Relaxed structures from a DFT study of Sb on Ca's site in CaF2 (Fm-3m)

They can include metastable forms and reference structures, such as a clean host or a free molecule. Learned potentials proposed many of the starting structures, and made any amorphous part.

A periodic cell (Ca38F78Sb, charge -2, atomic moments summing to 0.5 μB), relaxed in r2SCAN:
117
Lattice="-8.1575 5.4383 8.1575 -8.1575 -8.1575 5.4383 8.1575 5.4383 8.1575" pbc="T T T"
F -1.55 -1.536 1.548
Ca -2.71 -0.007 2.709
F -4.069 -4.052 4.097
F -4.091 -1.347 4.099
F -4.088 1.358 4.084
F -1.361 -1.356 4.167
F -1.357 1.336 4.16
F 1.331 1.335 4.226
Ca -2.723 -2.709 5.445
Ca -2.711 2.695 5.443
Ca 2.706 2.697 5.449
Ca -5.402 -5.482 5.495
Ca -5.451 0.018 5.457
Ca -0.001 -0.009 5.487
F -6.488 3.684 6.445
F -4.069 -4.064 6.817
F -6.809 -3.994 6.781
F -6.796 -1.378 6.799
F -4.087 -1.359 6.809
F -1.379 -1.357 6.841
F -6.83 1.243 6.819
F -4.082 1.351 6.815
F -1.366 1.356 6.846
F -3.911 4.062 6.774
F -1.314 4.074 6.812
F 1.34 4.07 6.806
F 3.995 4.086 6.811
F 1.357 1.361 6.875
F -6.5 -6.468 7.198
Ca -8.181 -5.438 8.18
Ca -5.456 -2.74 8.156
Ca -8.159 -0.026 8.156
Ca -2.742 0.006 8.181
Ca -0.009 2.727 8.181
Ca -5.433 2.793 8.18
Ca 2.687 5.441 8.164
F -9.531 -4.082 9.535
F -6.807 -4.088 9.536
F -4.096 -4.09 9.521
F -9.519 -1.393 9.524
F -6.801 -1.405 9.524
F -4.1 -1.367 9.513
F -1.367 -1.349 9.505
F -9.51 1.294 9.501
F -6.813 1.27 9.512
F -4.082 1.354 9.536
F -1.376 1.37 9.533
F 1.349 1.378 9.544
F -1.337 4.088 9.529
F 1.335 4.084 9.535
F 4 4.092 9.514
F -3.961 4.059 9.553
F -6.615 3.83 9.785
Ca -5.425 5.421 10.829
Ca -8.166 -2.733 10.887
Ca -2.757 -2.74 10.878
Ca -10.861 0.022 10.862
Ca -5.46 0.006 10.873
Ca -0.027 0.016 10.881
Ca -8.177 2.733 10.876
Ca -2.719 2.718 10.897
Ca 2.726 2.727 10.893
Ca -0.009 5.444 10.881
F -1.58 -1.249 12.143
F -9.52 -1.357 12.232
F -6.836 -1.359 12.236
F -4.164 -1.358 12.238
F -12.205 -1.265 12.153
F 1.389 1.342 12.226
F -9.526 1.358 12.243
F -6.802 1.355 12.235
F -1.363 4.092 12.245
F 1.355 4.08 12.239
F -1.374 6.792 12.232
F 1.349 6.793 12.23
F -4.093 1.364 12.251
F -1.361 1.394 12.251
F -6.813 4.087 12.347
F -4.074 4.073 12.257
F -4.078 6.792 12.251
Sb 0.408 -2.227 13.116
F -13.82 -2.626 13.493
Ca -10.907 -2.704 13.59
Ca -8.168 0.009 13.591
Ca -2.757 0.011 13.633
Ca -5.457 2.731 13.597
Ca 0.006 2.714 13.598
Ca -2.731 5.442 13.608
Ca -0.025 8.142 13.598
F -1.567 9.338 14.756
F -9.516 1.372 14.941
F -6.812 1.368 14.921
F -4.165 -1.356 14.952
F -12.076 -1.324 14.978
F -9.474 -1.349 14.958
F -6.821 -1.347 14.959
F -4.106 1.376 14.97
F -1.371 1.428 14.961
F -6.792 4.083 15.023
F -4.089 4.083 14.963
F -1.373 4.069 14.954
F -1.374 6.734 14.965
F -4.092 6.792 14.974
F -1.57 -1.16 15.149
Ca -10.864 0.01 16.329
Ca -5.453 0.005 16.325
Ca -8.155 2.738 16.336
Ca -2.727 2.714 16.32
Ca -2.703 8.185 16.323
Ca -5.434 5.442 16.352
F -9.521 1.379 17.612
F -6.81 1.389 17.566
F -4.075 1.348 17.671
F -6.766 4.112 17.737
F -4.064 4.07 17.658
F -4.085 6.804 17.692
Ca -5.395 2.67 19.087

A periodic cell (Ca38F78Sb, atomic moments summing to 0.6 μB), relaxed in r2SCAN:
117
Lattice="-8.1575 5.4383 8.1575 -8.1575 -8.1575 5.4383 8.1575 5.4383 8.1575" pbc="T T T"
F -1.36 -1.356 1.4
Ca -2.745 -0.001 2.747
F -4.07 -4.074 4.077
F -4.088 -1.356 4.087
F -1.363 -1.362 4.089
F -4.087 1.363 4.085
F -1.367 1.364 4.068
F 1.342 1.345 4.171
Ca -2.724 -2.719 5.441
Ca -5.445 0.001 5.442
Ca -0.006 -0.002 5.447
Ca -2.712 2.717 5.436
Ca 2.714 2.72 5.448
Ca -5.414 -5.413 5.458
F -4.082 -4.068 6.804
F -6.814 -3.987 6.784
F -4.079 -1.356 6.796
F -1.361 -1.363 6.808
F -6.799 -1.323 6.799
F -6.79 1.385 6.795
F -4.071 1.355 6.798
F -1.36 1.359 6.795
F 1.358 1.357 6.832
F -6.768 4.09 6.8
F -4.075 4.075 6.789
F -1.365 4.076 6.793
F 1.33 4.082 6.802
F 3.989 4.094 6.82
F -6.526 -6.528 7.071
Ca -8.132 -5.41 8.186
Ca -5.447 -2.709 8.155
Ca -8.154 -0.006 8.162
Ca -2.718 -0.005 8.156
Ca -5.413 2.698 8.157
Ca -0.003 2.723 8.154
Sb -8.155 5.437 8.159
Ca -2.708 5.432 8.151
Ca 2.709 5.443 8.164
F -9.516 -4.068 9.522
F -6.79 -4.068 9.525
F -4.085 -4.081 9.508
F -9.516 -1.354 9.521
F -6.797 -1.354 9.524
F -4.086 -1.357 9.509
F -1.363 -1.356 9.528
F -9.518 1.371 9.518
F -6.792 1.36 9.524
F -4.072 1.353 9.518
F -1.362 1.363 9.511
F 1.359 1.363 9.52
F -6.806 4.06 9.509
F -4.094 4.075 9.52
F -1.362 4.075 9.515
F 1.361 4.076 9.523
F 4.089 4.075 9.525
Ca -2.748 -2.745 10.846
Ca -8.155 -2.717 10.878
Ca -10.877 0.004 10.872
Ca -5.434 -0.005 10.88
Ca 0.001 0.019 10.854
Ca -8.158 2.699 10.9
Ca -2.722 2.723 10.874
Ca 2.721 2.715 10.881
Ca -0.002 5.435 10.875
Ca -5.409 5.465 10.907
F -12.244 -1.356 12.229
F -9.518 -1.358 12.231
F -6.795 -1.357 12.238
F -4.064 -1.358 12.234
F -1.353 -1.341 12.242
F 1.361 1.349 12.235
F -9.516 1.355 12.233
F -6.795 1.355 12.242
F -4.084 1.365 12.236
F -1.365 1.359 12.229
F -6.794 4.074 12.224
F -4.071 4.076 12.244
F -1.359 4.073 12.229
F 1.359 4.073 12.233
F -4.072 6.8 12.245
F -1.366 6.787 12.228
F 1.359 6.787 12.231
Ca -8.154 -0.005 13.6
Ca -2.743 0.02 13.596
Ca -5.439 2.723 13.597
Ca -0.003 2.724 13.591
Ca -2.71 5.428 13.598
Ca -0.024 8.129 13.567
F -1.63 9.248 14.683
F -12.145 -1.376 14.933
F -9.515 1.361 14.922
F -6.796 4.081 14.945
F -4.075 6.786 14.949
F -9.487 -1.364 14.951
F -6.791 -1.357 14.96
F -4.081 -1.357 14.964
F -1.389 -1.37 14.955
F -1.367 1.334 14.958
F -6.796 1.36 14.959
F -4.085 1.363 14.955
F -1.357 4.043 14.954
F -4.077 4.074 14.957
F -1.342 6.707 14.969
Ca -10.871 -0.002 16.305
Ca -5.445 0.001 16.318
Ca -8.151 2.72 16.306
Ca -2.711 2.717 16.311
Ca -5.433 5.437 16.312
Ca -2.744 8.131 16.295
F -9.499 1.373 17.583
F -6.789 1.355 17.686
F -4.07 1.356 17.668
F -6.794 4.081 17.664
F -4.069 4.075 17.666
F -4.087 6.792 17.676
Ca -5.412 2.721 19.007
F -6.794 4.076 20.352

A periodic cell (Ca38F78Sb, charge +2, atomic moments summing to 1 μB), relaxed in r2SCAN:
117
Lattice="-8.1575 5.4383 8.1575 -8.1575 -8.1575 5.4383 8.1575 5.4383 8.1575" pbc="T T T"
Sb 0 0.001 0
F -1.252 -1.247 1.254
Ca -2.768 -0.002 2.773
F -1.363 -1.359 4.03
F -1.363 1.372 4.011
F 1.365 1.372 4.012
F -4.071 -4.07 4.078
F -4.085 -1.365 4.085
F -4.086 1.359 4.086
Ca -5.389 -5.385 5.439
Ca -5.445 -0.017 5.439
Ca -0.002 0.007 5.428
Ca -2.716 2.724 5.434
Ca 2.718 2.728 5.436
Ca -2.714 -2.718 5.456
F -6.909 -6.903 6.69
F -6.796 -4.126 6.796
F -4.077 -4.072 6.803
F -6.81 -1.359 6.799
F -4.08 -1.359 6.796
F -1.349 -1.361 6.799
F -6.797 1.406 6.799
F -4.078 1.355 6.793
F -1.359 1.361 6.76
F 1.359 1.36 6.76
F -4.139 4.076 6.79
F -1.382 4.091 6.793
F 1.383 4.089 6.791
F 4.144 4.075 6.794
F -6.907 4.184 6.91
Ca -2.714 0.001 8.139
Ca 0 2.734 8.128
Ca -8.157 -5.373 8.211
Ca -5.446 -2.701 8.158
Ca -8.158 0.01 8.164
Ca -5.388 2.666 8.155
Ca -2.729 5.439 8.159
Ca 2.729 5.438 8.156
F -6.91 4.186 9.414
F -9.515 -4.053 9.521
F -6.798 -4.054 9.523
F -4.085 -4.078 9.507
F -4.083 -1.354 9.512
F -9.516 -1.321 9.52
F -6.798 -1.321 9.517
F -9.52 1.427 9.529
F -6.796 1.425 9.53
F -4.072 1.352 9.516
F -1.36 1.364 9.493
F 1.36 1.364 9.491
F -4.142 4.072 9.52
F -1.381 4.073 9.505
F 1.38 4.073 9.508
F 4.14 4.073 9.52
F -1.362 -1.361 9.561
Ca -2.769 -2.716 10.824
Ca 0 0.053 10.809
Ca -8.156 -2.692 10.892
Ca -10.874 0.004 10.884
Ca -5.44 0.002 10.885
Ca -8.157 2.666 10.944
Ca -2.717 2.717 10.869
Ca 2.716 2.715 10.869
Ca -5.388 5.435 10.93
Ca -0.002 5.411 10.862
F -12.298 -1.353 12.233
F -9.538 -1.354 12.246
F -6.776 -1.354 12.249
F -4.016 -1.353 12.233
F -1.362 1.293 12.223
F 1.362 1.293 12.224
F -4.085 1.367 12.238
F -1.359 4.04 12.237
F 1.359 4.041 12.234
F -6.795 4.08 12.192
F -4.074 4.073 12.242
F -4.073 6.797 12.247
F -1.359 6.773 12.231
F 1.358 6.772 12.232
F -1.25 -1.47 12.34
F -9.518 1.355 12.263
F -6.797 1.355 12.26
Ca 0 8.093 13.543
Ca -8.157 -0.015 13.625
Ca -2.769 0.053 13.598
Ca -5.443 2.719 13.615
Ca 0.001 2.709 13.589
Ca -2.712 5.42 13.596
F -1.247 -1.461 14.844
F -12.3 -1.356 14.96
F -9.539 -1.37 14.962
F -6.774 -1.371 14.961
F -4.018 -1.357 14.964
F -1.361 1.313 14.955
F -9.517 1.359 14.993
F -6.798 1.359 14.994
F -4.08 1.364 14.961
F -6.808 4.08 14.955
F -4.077 4.079 14.957
F -1.347 4.079 14.955
F -4.08 6.792 14.95
F -1.361 6.844 14.958
F -1.245 9.62 15.064
Ca -10.875 -0.008 16.317
Ca -5.441 -0.005 16.319
Ca -8.156 2.712 16.326
Ca -2.712 2.736 16.315
Ca -5.444 5.438 16.298
Ca -2.768 8.104 16.314
F -9.523 1.348 17.742
F -6.794 1.347 17.743
F -4.071 1.36 17.668
F -6.794 4.078 17.723
F -4.073 4.084 17.668
F -4.086 6.79 17.675
Ca -5.389 2.722 18.981
F -6.908 3.97 20.498

A periodic cell (Ca38F78Sb, charge -5), relaxed in r2SCAN:
117
Lattice="-8.1575 5.4383 8.1575 -8.1575 -8.1575 5.4383 8.1575 5.4383 8.1575" pbc="T T T"
F -1.62 -1.682 1.6
Ca -2.604 0.101 2.611
F -4.028 -4.051 4.092
F -1.324 -1.393 4.137
F -4.055 -1.342 4.064
F -4.094 1.327 4.109
F 1.314 1.246 4.235
F -1.299 1.253 4.24
Ca -5.549 -5.41 5.447
Ca -2.706 -2.708 5.4
Ca -2.69 2.679 5.38
Ca 2.702 2.677 5.375
Ca 0.008 -0.061 5.492
Ca -5.406 0.012 5.453
F -6.535 3.796 6.541
F -4.023 -4.037 6.764
F -6.838 -3.823 6.755
F -4.058 -1.369 6.799
F -1.37 -1.401 6.793
F -6.758 -1.289 6.829
F -6.809 1.28 6.809
F -4.032 1.31 6.811
F -3.956 4.01 6.804
F -1.307 4.023 6.804
F 1.319 4.022 6.799
F 3.968 4.014 6.799
F -1.355 1.317 6.865
F 1.369 1.32 6.862
F -5.828 -5.794 7.758
Ca -8.149 -5.41 8.055
Ca -5.422 2.707 8.142
Ca -5.428 -2.804 8.158
Ca -8.156 -0.043 8.181
Ca -2.683 -0.05 8.249
Ca 0.004 2.677 8.179
Ca -2.659 5.362 8.157
Ca 2.668 5.363 8.154
F -1.298 -1.476 9.379
F -4.046 -4.077 9.548
F -9.524 -1.423 9.537
F -6.788 -1.428 9.532
F -4.107 -1.414 9.485
F -9.519 1.21 9.512
F -6.79 1.21 9.511
F -4.073 1.331 9.512
F -1.338 1.382 9.513
F 1.349 1.386 9.508
F -3.982 4.042 9.502
F 3.986 4.036 9.494
F -1.31 4.062 9.545
F 1.318 4.065 9.546
F -9.488 -4.068 9.569
F -6.814 -4.068 9.57
F -6.527 3.756 9.755
Ca -8.15 2.699 10.846
Ca -5.544 5.543 10.764
Ca -8.153 -2.749 10.877
Ca -10.945 -0.053 10.894
Ca -5.368 -0.05 10.893
Ca -2.729 2.688 10.892
Ca 2.735 2.687 10.89
Ca 0.002 5.479 10.889
Ca -2.638 -2.637 10.958
Ca 0.007 0.016 11.018
F -2.273 -0.413 11.335
F -9.471 -1.391 12.23
F -6.838 -1.393 12.233
F -9.511 1.311 12.213
F -6.794 1.311 12.213
F -4.095 4.099 12.222
F -1.381 4.208 12.23
F 1.388 4.21 12.228
F -1.37 6.822 12.224
F 1.375 6.826 12.226
F -12.069 -1.49 12.282
F -4.236 -1.479 12.287
F -4.119 1.385 12.255
F -1.323 1.636 12.279
F 1.331 1.638 12.282
F -6.82 4.041 12.299
F -4.049 6.761 12.266
Sb 0.017 -1.792 13.64
Ca -8.153 -0.022 13.567
Ca -2.597 0.021 13.605
Ca -5.44 2.731 13.56
Ca 0.003 2.865 13.598
Ca -2.743 5.452 13.612
Ca 0.001 8.182 13.588
F -1.616 9.238 14.701
F -12.081 -1.467 14.887
F -4.224 -1.472 14.893
F -9.519 1.315 14.88
F -6.789 1.318 14.879
F -4.12 1.402 14.923
F -1.308 1.613 14.915
F -9.474 -1.367 14.951
F -6.83 -1.364 14.952
F -6.775 4.036 14.954
F -4.089 4.068 14.957
F -1.395 4.15 14.984
F -1.342 6.722 14.969
F -4.114 6.753 14.969
F -2.31 -0.362 15.912
Ca -10.956 -0.023 16.289
Ca -5.35 -0.021 16.291
Ca -8.153 2.634 16.262
Ca -2.715 2.637 16.317
Ca -2.728 8.146 16.302
Ca -5.468 5.388 16.406
F -9.516 1.321 17.557
F -6.783 1.328 17.554
F -6.873 3.973 17.551
F -4.05 4.021 17.635
F -4.096 1.361 17.707
F -4.074 6.768 17.673
Ca -5.513 2.804 19.122
F -5.859 5.039 19.483

A periodic cell (Ca38F78Sb, charge -4, atomic moments summing to 0.4 μB), relaxed in r2SCAN:
117
Lattice="-8.1575 5.4383 8.1575 -8.1575 -8.1575 5.4383 8.1575 5.4383 8.1575" pbc="T T T"
F -2.152 -2.163 2.128
Ca -2.704 -0.052 2.691
F -4.079 -4.061 4.081
F -4.112 -1.326 4.125
F -4.067 1.351 4.06
F -1.305 -1.262 4.222
F -1.373 1.386 4.17
F 1.375 1.385 4.167
Ca -5.445 -5.456 5.45
Ca -2.702 -2.678 5.379
Ca -5.446 0.076 5.463
Ca 0.002 0.075 5.489
Ca -2.791 2.737 5.463
Ca 2.801 2.736 5.469
F -5.815 3.031 5.791
F -6.81 -4.059 6.796
F -4.057 -4.052 6.786
F -6.781 -1.447 6.77
F -4.078 -1.357 6.812
F -1.381 -1.318 6.818
F -3.998 1.31 6.833
F -1.331 4.085 6.798
F 1.327 4.086 6.799
F -6.777 1.128 6.945
F -1.354 1.394 6.863
F 1.378 1.401 6.86
F -3.95 4.173 6.876
F 3.944 4.17 6.893
F -6.633 -6.665 6.964
Ca -8.157 -5.493 8.15
Ca -5.424 -2.741 8.146
Ca -5.456 2.696 8.117
Ca -8.162 -0.149 8.168
Ca -2.713 -0.019 8.204
Ca -0.001 2.729 8.178
F -9.571 1.112 9.387
F -9.524 -4.116 9.52
F -6.792 -4.118 9.524
F -4.11 -4.049 9.486
F -9.538 -1.487 9.537
F -6.77 -1.487 9.522
F -4.061 -1.381 9.542
F -1.342 -1.343 9.485
F -4.069 1.342 9.505
F -1.37 1.387 9.545
F 1.341 1.383 9.542
F -1.316 4.093 9.515
F 1.312 4.094 9.514
F -3.893 4.19 9.49
F 3.895 4.198 9.506
F -6.927 1.106 9.563
F -5.975 3.252 10.291
Ca -8.149 2.717 10.797
Ca -5.458 5.381 10.841
Ca -8.155 -2.764 10.866
Ca -10.892 0.015 10.855
Ca -5.442 0.017 10.866
Ca -0.006 -0.008 10.914
Ca -2.764 2.753 10.87
Ca 2.748 2.757 10.874
Ca -0.003 5.433 10.858
Ca -2.626 -2.836 10.963
F -1.55 -1.144 12.085
F -1.35 6.758 12.144
F -9.477 -1.338 12.21
F -6.84 -1.339 12.214
F -9.503 1.354 12.209
F -4.08 1.378 12.239
F -1.372 1.452 12.247
F 1.358 1.454 12.249
F -1.362 4.112 12.234
F 1.357 4.109 12.229
F 1.331 6.745 12.178
F -4.097 6.788 12.22
F -12.17 -1.335 12.25
F -4.153 -1.333 12.252
F -6.797 1.362 12.257
F -4.047 4.112 12.277
F -6.853 4.176 12.369
Ca -5.458 2.763 13.546
Ca -10.822 -2.649 13.594
Ca -5.496 -2.65 13.605
Ca -8.157 0.045 13.573
Ca -2.723 -0.018 13.615
Ca -0.006 2.725 13.586
Ca -2.706 5.51 13.606
Ca -0.008 8.111 13.557
F -2.35 8.485 13.964
F -9.482 -1.312 14.939
F -9.526 1.395 14.876
F -6.794 1.396 14.898
F -4.106 1.391 14.945
F -1.399 3.995 14.939
F -1.22 6.572 14.931
F -12.158 -1.309 14.964
F -6.838 -1.31 14.954
F -4.167 -1.302 14.97
F -1.354 1.382 14.956
F -6.785 4.125 14.97
F -4.087 4.081 14.968
F -4.116 6.737 15.002
F -1.526 -1.227 15.12
Sb 0.018 9.945 16.098
Ca -2.739 2.699 16.306
Ca -8.161 2.777 16.254
Ca -2.682 8.126 16.282
Ca -10.864 0.034 16.363
Ca -5.461 0.035 16.376
Ca -5.449 5.422 16.36
F -9.466 1.449 17.502
F -6.869 1.444 17.508
F -4.051 1.391 17.647
F -6.821 4.095 17.637
F -4.098 4.059 17.688
F -4.138 6.791 17.676
Ca -5.545 2.598 19.118
F -6.614 4.3 20.227

A periodic cell (Ca19F40Sb, charge -1), relaxed in r2SCAN:
60
Lattice="-2.7192 5.4383 8.1575 8.1575 5.4383 2.7192 -8.1575 5.4383 -2.7192" pbc="T T T"
F -4.017 6.778 -1.324
F -6.71 6.832 -1.2
Ca -2.692 2.708 -0.002
Ca -5.396 5.424 0.033
Ca -2.69 8.142 0.094
Sb -0.186 10.625 0.216
F -1.284 6.629 1.259
F -4.081 6.75 1.349
F 1.358 6.825 1.348
F -4.2 9.591 1.28
F -1.323 4.005 1.367
F -4.039 4.056 1.359
F 1.394 4.079 1.388
F -6.747 6.797 1.432
F 4.063 6.779 1.362
F 1.453 9.502 1.368
F -2.309 8.534 2.329
Ca -2.677 5.433 2.7
Ca 2.697 5.47 2.7
Ca -0.08 8.126 2.731
Ca -5.348 8.168 2.723
Ca -2.69 10.753 2.732
Ca 0.042 2.715 2.756
F -1.311 6.69 4.043
F -9.449 9.358 4.042
F -1.348 4.044 4.073
F 1.35 4.069 4.102
F -4.046 6.752 4.075
F 1.369 6.791 4.088
F 4.122 6.791 4.075
F 6.821 6.787 4.093
F -6.744 9.496 4.103
F -4.072 9.514 4.137
F 1.408 9.495 4.06
F -4.005 12.189 4.051
F -1.303 12.197 4.057
F -1.246 9.555 4.238
Ca -2.661 8.118 5.424
Ca 2.752 8.122 5.43
Ca -2.667 13.535 5.393
Ca 0.028 5.406 5.475
Ca -5.382 10.871 5.469
Ca 0.078 10.867 5.476
F -1.062 7.025 6.57
F -4.187 6.822 6.745
F 1.489 6.761 6.834
F -6.754 9.502 6.807
F -4.029 9.5 6.807
F 1.408 9.484 6.797
F 4.111 9.477 6.776
F -4.028 12.245 6.779
F -1.305 12.195 6.791
F 1.426 12.236 6.823
F -1.297 9.548 6.867
Ca -2.665 10.83 8.133
Ca 2.741 10.851 8.137
Ca 0.053 13.563 8.148
Ca 0.043 8.126 8.184
F 4.115 9.487 9.445
F 1.413 9.508 9.517

A periodic cell (Ca38F78Sb, charge -3), relaxed in r2SCAN:
117
Lattice="-8.1575 5.4383 8.1575 -8.1575 -8.1575 5.4383 8.1575 5.4383 8.1575" pbc="T T T"
F -1.557 -1.54 1.546
Ca -2.723 -0.011 2.718
F -4.067 -4.046 4.087
F -4.105 -1.338 4.11
F -4.091 1.359 4.077
F -1.364 -1.37 4.159
F -1.357 1.312 4.167
F 1.313 1.303 4.254
Ca -2.737 -2.709 5.442
Ca -2.697 2.696 5.423
Ca 2.7 2.693 5.424
Ca -5.434 -5.511 5.479
Ca -0.008 -0.013 5.487
Ca -5.47 0.071 5.485
F -6.008 3.327 6.06
F -6.834 -3.961 6.75
F -4.071 -4.061 6.805
F -6.802 -1.364 6.793
F -4.096 -1.351 6.806
F -1.393 -1.35 6.826
F -4.05 1.353 6.816
F -3.781 4.108 6.768
F -1.256 4.066 6.794
F 1.348 4.069 6.796
F 3.949 4.094 6.813
F -6.859 1.244 6.898
F -1.35 1.358 6.853
F 1.368 1.36 6.881
F -6.19 -6.259 7.421
Ca -8.146 -5.488 8.105
Ca -5.462 -2.749 8.136
Ca -5.4 2.844 8.141
Ca -8.166 -0.041 8.176
Ca -2.743 0.016 8.173
Ca 0.008 2.728 8.179
F -9.5 -4.105 9.494
F -6.807 -4.1 9.513
F -4.097 -4.088 9.512
F -9.52 -1.41 9.527
F -6.792 -1.42 9.52
F -4.099 -1.364 9.503
F -1.369 -1.325 9.484
F -9.529 1.285 9.508
F -6.837 1.252 9.54
F -4.086 1.365 9.525
F -1.365 1.37 9.534
F 1.356 1.391 9.54
F -3.912 4.056 9.549
F -1.306 4.094 9.532
F 1.343 4.097 9.54
F 3.996 4.092 9.521
F -6.567 3.787 9.812
Ca -5.389 5.412 10.803
Ca -8.152 -2.751 10.866
Ca -2.753 -2.739 10.867
Ca -10.874 0.011 10.863
Ca -5.457 0.009 10.862
Ca 0.009 -0.014 10.899
Ca -8.174 2.728 10.867
Ca -2.703 2.719 10.891
Ca 2.72 2.733 10.901
Ca 0.002 5.475 10.895
F -1.587 -1.246 12.112
F -9.501 -1.352 12.219
F -6.834 -1.358 12.227
F -4.163 -1.354 12.23
F -12.202 -1.265 12.153
F -9.527 1.353 12.237
F -6.793 1.355 12.232
F -4.08 1.365 12.237
F -1.353 1.403 12.234
F 1.392 1.375 12.213
F -1.357 4.116 12.236
F 1.36 4.109 12.241
F -4.058 6.788 12.248
F 1.34 6.813 12.241
F -6.814 4.077 12.34
F -4.058 4.076 12.252
F -1.342 6.838 12.261
F -13.748 -2.748 13.491
Ca -10.847 -2.697 13.586
Ca -5.477 -2.71 13.595
Ca -8.155 0.018 13.587
Ca -2.738 -0.002 13.623
Ca -5.444 2.735 13.584
Ca 0.007 2.728 13.578
Ca -2.702 5.467 13.605
Ca 0.042 8.27 13.65
F -1.708 9.239 14.686
F -4.193 -1.359 14.943
F -11.995 -1.339 14.943
F -9.518 1.38 14.92
F -6.806 1.379 14.892
F -4.099 1.378 14.948
F -1.368 1.434 14.928
F -4.075 4.09 14.948
F -1.368 4.069 14.946
F -9.432 -1.333 14.965
F -6.815 -1.336 14.961
F -6.783 4.09 14.995
F -1.357 6.722 14.988
F -4.084 6.794 14.962
F -1.657 -1.13 15.212
Ca -10.853 0.017 16.33
Ca -5.455 0.021 16.335
Ca -2.713 2.707 16.301
Ca -8.161 2.761 16.313
Ca -5.424 5.442 16.341
Ca -2.724 8.175 16.327
F -6.82 1.439 17.494
F -9.521 1.416 17.585
F -4.036 1.353 17.632
F -4.049 4.076 17.639
F -6.757 4.146 17.672
F -4.093 6.804 17.691
Ca -5.399 2.663 19.074
Sb -7.695 3.178 21.18

A periodic cell (Ca19F40Sb, charge -2, atomic moments summing to 0.5 μB), relaxed in r2SCAN:
60
Lattice="-2.7192 5.4383 8.1575 8.1575 5.4383 2.7192 -8.1575 5.4383 -2.7192" pbc="T T T"
F -4.092 6.778 -1.358
F -6.773 6.932 -1.194
Ca -2.742 2.681 0.003
Ca -5.448 5.423 0.027
Ca -0.062 5.446 0.04
Ca -2.739 8.174 -0.008
F -4.134 4.04 1.335
F -1.417 4.084 1.349
F -1.429 6.744 1.332
F -4.126 6.801 1.338
F 1.298 4.049 1.402
F 4.009 4.066 1.368
F 1.274 6.696 1.362
F -6.835 6.808 1.42
F 3.978 6.765 1.382
F -4.193 9.513 1.354
F -1.581 9.299 1.568
F 1.682 9.108 1.799
Ca -2.8 5.403 2.671
Ca 2.658 5.403 2.705
Ca -5.477 8.152 2.742
Ca -2.735 10.867 2.69
Ca -0.072 2.744 2.776
Ca -0.072 8.144 2.818
F -9.469 9.403 3.875
F -1.436 4.082 4.04
F -1.5 6.7 3.973
F -4.136 6.75 4.008
F 1.367 6.764 4.031
F 1.283 4.092 4.127
F 4.014 6.775 4.076
F -6.812 9.499 4.098
F -4.08 9.466 4.083
F -1.42 9.6 4.133
F -4.053 12.199 4.059
F -1.361 12.231 4.14
F 6.686 6.909 4.196
F 1.327 9.586 4.208
Ca 0.001 5.554 5.448
Ca 2.636 8.134 5.433
Ca -2.782 13.563 5.406
Ca -2.643 8.145 5.469
Ca -5.396 10.814 5.465
Ca -0.046 10.848 5.514
F -0.33 7.823 5.766
F -4.306 6.988 6.592
F 4.033 9.477 6.733
F -6.715 9.512 6.795
F -4.041 9.528 6.819
F -4.107 12.211 6.794
F 1.313 12.237 6.835
F -1.409 12.26 6.834
F 1.529 6.71 6.866
F 1.388 9.547 6.867
F -1.421 9.628 6.939
Sb -2.089 5.615 7.986
Ca 0.016 8.142 8.066
Ca 2.703 10.878 8.169
Ca -0.028 13.579 8.195
F 3.957 9.413 9.377

A periodic cell (Ca19F40Sb, charge -2, atomic moments summing to 0.5 μB), relaxed in r2SCAN:
60
Lattice="-2.7192 5.4383 8.1575 8.1575 5.4383 2.7192 -8.1575 5.4383 -2.7192" pbc="T T T"
F -6.592 6.91 -1.286
Ca -2.766 8.125 -0.069
Ca -2.772 2.702 -0.034
Ca -5.426 5.344 0
Sb 0.032 10.829 0.723
F -1.339 4.206 1.232
F 1.322 4.017 1.303
F 4.033 4.066 1.345
F 1.228 6.645 1.32
F -6.801 6.794 1.347
F -4.105 6.768 1.291
F -1.392 6.829 1.308
F -4.15 9.479 1.312
F -4.062 4.086 1.352
F -1.564 9.373 1.423
F 2.251 8.619 2.236
Ca -0.068 2.724 2.708
Ca -2.698 5.439 2.651
Ca 2.632 5.41 2.665
Ca -5.452 8.149 2.68
Ca 0.061 8.149 2.726
Ca -2.749 10.912 2.723
F -9.312 9.319 3.866
F -1.376 4.119 3.996
F 1.31 4.059 4.05
F 3.908 6.686 4.005
F -4.062 6.785 3.964
F -1.365 6.796 4.026
F -6.724 9.536 4.047
F -4.052 9.504 4.021
F 1.291 6.769 4.096
F -1.351 9.524 4.068
F -4.072 12.252 4.052
F -1.325 12.203 4.231
F 1.315 9.572 4.251
F 6.042 7.508 4.749
Ca -0.012 5.428 5.437
Ca -2.702 8.133 5.411
Ca 2.743 8.145 5.377
Ca -5.383 10.888 5.377
Ca -2.711 13.626 5.421
Ca 0.005 10.903 5.492
F -4.279 7.004 6.566
F -1.279 6.848 6.73
F -6.637 9.58 6.704
F -4.009 9.564 6.707
F -6.753 12.215 6.726
F -4.059 12.241 6.748
F 1.405 6.806 6.756
F -1.324 9.511 6.769
F 1.4 9.519 6.832
F 4.087 9.527 6.753
F 1.377 12.261 6.802
F -1.344 12.209 6.858
Ca 0.036 8.161 8.098
Ca -2.736 10.867 8.08
Ca 2.749 10.874 8.153
Ca -0.007 13.606 8.208
F 4.005 9.448 9.456
F 1.297 12.157 9.473
